Relaxed structures: Zr3Ti2N5

Films of Zr3Ti2N5 were cut with (001) or (110) faces. Each has the bulk's composition, and bare surfaces. Indices refer to the conventional cell of the ordered crystal (I4/mmm). On the cubic axes of the simpler crystal in which Ti and Zr aren't told apart, (001) is of the type {100} and (110) is of the type {100}. The in-plane lattice was held at the bulk's, and all atoms relaxed.

Zr3Ti2N5 (I4/mmm), relaxed in r2SCAN:
{"group": "I4/mmm", "cell": {"a": 3.164, "c": 22.323}, "sites": [["N", "2b", 0, 0, 0.5], ["N", "4e", 0, 0, 0.0989], ["N", "4e", 0, 0, 0.3024], ["Ti", "4e", 0, 0, 0.4009], ["Zr", "2a", 0, 0, 0], ["Zr", "4e", 0, 0, 0.1963]]}

Zr3Ti2N5 (I4/mmm), relaxed in PBEsol:
{"group": "I4/mmm", "cell": {"a": 3.143, "c": 22.134}, "sites": [["N", "2b", 0, 0, 0.5], ["N", "4e", 0, 0, 0.0991], ["N", "4e", 0, 0, 0.3028], ["Ti", "4e", 0, 0, 0.4009], ["Zr", "2a", 0, 0, 0], ["Zr", "4e", 0, 0, 0.1969]]}

Zr3Ti2N5 (I4/mmm), relaxed in r2SCAN+D3(BJ)-ATM:
{"group": "I4/mmm", "cell": {"a": 3.157, "c": 22.271}, "sites": [["N", "2b", 0, 0, 0.5], ["N", "4e", 0, 0, 0.0989], ["N", "4e", 0, 0, 0.3024], ["Ti", "4e", 0, 0, 0.4009], ["Zr", "2a", 0, 0, 0], ["Zr", "4e", 0, 0, 0.1964]]}

The (001) surface of Zr3Ti2N5 (I4/mmm), 11.1 Å film, relaxed in r2SCAN:
10
Lattice="3.1639 0 0 0 3.1639 0 0 0 21.728" pbc="T T F"
N 0 0 6.409
Zr 1.582 1.582 6.556
N 1.582 1.582 8.647
Ti 0 0 8.67
N 0 0 10.864
Zr 1.582 1.582 10.864
Ti 0 0 13.058
N 1.582 1.582 13.081
Zr 1.582 1.582 15.172
N 0 0 15.319

The (001) surface of Zr3Ti2N5 (I4/mmm), 11.1 Å film, relaxed in PBEsol:
10
Lattice="3.1426 0 0 0 3.1426 0 0 0 21.728" pbc="T T F"
N 0 0 6.44
Zr 1.571 1.571 6.585
Ti 0 0 8.689
N 1.571 1.571 8.664
N 0 0 10.864
Zr 1.571 1.571 10.864
Ti 0 0 13.039
N 1.571 1.571 13.064
Zr 1.571 1.571 15.143
N 0 0 15.288

The (001) surface of Zr3Ti2N5 (I4/mmm), 11.1 Å film, relaxed in r2SCAN+D3(BJ)-ATM:
10
Lattice="3.1571 0 0 0 3.1571 0 0 0 21.728" pbc="T T F"
N 0 0 6.414
Zr 1.579 1.579 6.562
Ti 0 0 8.676
N 1.579 1.579 8.652
N 0 0 10.864
Zr 1.579 1.579 10.864
Ti 0 0 13.052
N 1.579 1.579 13.076
Zr 1.579 1.579 15.166
N 0 0 15.314

The (110) surface of Zr3Ti2N5 (I4/mmm), 8.9 Å film, relaxed in r2SCAN:
40
Lattice="4.4745 0 0 -2.2372 11.1614 0 0 0 19.6667" pbc="T T F"
N 0 4.395 6.415
N 2.237 6.766 6.415
N 0 0 6.451
Zr 2.237 4.381 6.533
Zr 0 6.781 6.533
Zr 2.237 0 6.568
N 2.237 2.212 6.557
N 0 8.95 6.557
Ti 0 2.199 6.739
Ti 2.237 8.962 6.739
N 2.237 4.409 8.629
N 0 6.753 8.629
N 2.237 0 8.65
N 0 2.214 8.717
Zr 0 4.415 8.749
Zr 2.237 6.747 8.749
N 2.237 8.947 8.717
Zr 0 0 8.755
Ti 2.237 2.245 8.837
Ti 0 8.916 8.837
Ti 0 2.245 10.829
Ti 2.237 8.916 10.829
Zr 2.237 0 10.911
N 2.237 2.214 10.949
Zr 2.237 4.415 10.918
Zr 0 6.747 10.918
N 0 8.947 10.949
N 0 0 11.017
N 0 4.409 11.038
N 2.237 6.753 11.038
Ti 2.237 2.199 12.928
Ti 0 8.962 12.928
Zr 0 0 13.098
N 0 2.212 13.109
Zr 0 4.381 13.134
Zr 2.237 6.781 13.134
N 2.237 8.95 13.109
N 2.237 0 13.216
N 2.237 4.395 13.252
N 0 6.766 13.252

The (110) surface of Zr3Ti2N5 (I4/mmm), 8.9 Å film, relaxed in PBEsol:
40
Lattice="4.4443 0 0 -2.2222 11.0668 0 0 0 19.6667" pbc="T T F"
N 0 4.353 6.427
N 2.222 6.714 6.427
N 0 0 6.465
Zr 2.222 0 6.589
N 2.222 2.195 6.583
Zr 2.222 4.358 6.558
Zr 0 6.709 6.558
N 0 8.871 6.583
Ti 0 2.184 6.757
Ti 2.222 8.883 6.757
N 2.222 0 8.663
N 0 2.2 8.733
Zr 0 4.386 8.749
N 2.222 4.364 8.653
N 0 6.703 8.653
Zr 2.222 6.681 8.749
N 2.222 8.867 8.733
Zr 0 0 8.761
Ti 2.222 2.22 8.829
Ti 0 8.847 8.829
Ti 0 2.22 10.837
Ti 2.222 8.847 10.837
Zr 2.222 0 10.906
N 2.222 2.2 10.934
Zr 2.222 4.386 10.917
Zr 0 6.681 10.917
N 0 8.867 10.934
N 0 0 11.004
N 0 4.364 11.014
N 2.222 6.703 11.014
Ti 2.222 2.184 12.91
Ti 0 8.883 12.91
Zr 0 0 13.078
N 0 2.195 13.083
Zr 0 4.358 13.109
Zr 2.222 6.709 13.109
N 2.222 8.871 13.083
N 2.222 0 13.202
N 2.222 4.353 13.239
N 0 6.714 13.239

The (110) surface of Zr3Ti2N5 (I4/mmm), 8.9 Å film, relaxed in r2SCAN+D3(BJ)-ATM:
40
Lattice="4.4647 0 0 -2.2324 11.1352 0 0 0 19.6667" pbc="T T F"
N 0 4.384 6.417
N 2.232 6.751 6.417
N 0 0 6.454
Zr 2.232 4.373 6.537
Zr 0 6.762 6.537
Zr 2.232 0 6.571
N 2.232 2.207 6.562
N 0 8.928 6.562
Ti 0 2.195 6.743
Ti 2.232 8.94 6.743
N 2.232 4.398 8.633
N 0 6.737 8.633
N 2.232 0 8.653
N 0 2.209 8.721
N 2.232 8.926 8.721
Zr 0 0 8.757
Ti 2.232 2.239 8.837
Zr 0 4.405 8.75
Zr 2.232 6.73 8.75
Ti 0 8.896 8.837
Ti 0 2.239 10.83
Ti 2.232 8.896 10.83
Zr 2.232 0 10.91
N 2.232 2.209 10.946
Zr 2.232 4.405 10.916
Zr 0 6.73 10.916
N 0 8.926 10.946
N 0 0 11.014
N 0 4.398 11.034
N 2.232 6.737 11.034
Ti 2.232 2.195 12.924
Ti 0 8.94 12.924
Zr 0 0 13.095
N 0 2.207 13.105
Zr 0 4.373 13.13
Zr 2.232 6.762 13.13
N 2.232 8.928 13.105
N 2.232 0 13.213
N 2.232 4.384 13.25
N 0 6.751 13.25
